Relaxed structures: Ru

Films of Ru with (0001) faces were cut to different thicknesses. Each has the bulk's composition, and bare surfaces. The in-plane lattice was held at the bulk's, and all atoms relaxed.

The (0001) surface of Ru (P63/mmc), 4.2 Å film, relaxed in PBEsol (VASP):
2
Lattice="2.6916 0 0 -1.3458 2.331 0 0 0 15.1213" pbc="T T F"
Ru 1.346 0.777 6.574
Ru 0 1.554 8.548

The (0001) surface of Ru (P63/mmc), 17.0 Å film, relaxed in PBEsol (VASP):
8
Lattice="2.6916 0 0 -1.3458 2.331 0 0 0 27.8489" pbc="T T F"
Ru 1.346 0.777 6.56
Ru 0 1.554 8.602
Ru 1.346 0.777 10.733
Ru 0 1.554 12.862
Ru 1.346 0.777 14.986
Ru 0 1.554 17.116
Ru 1.346 0.777 19.247
Ru 0 1.554 21.289
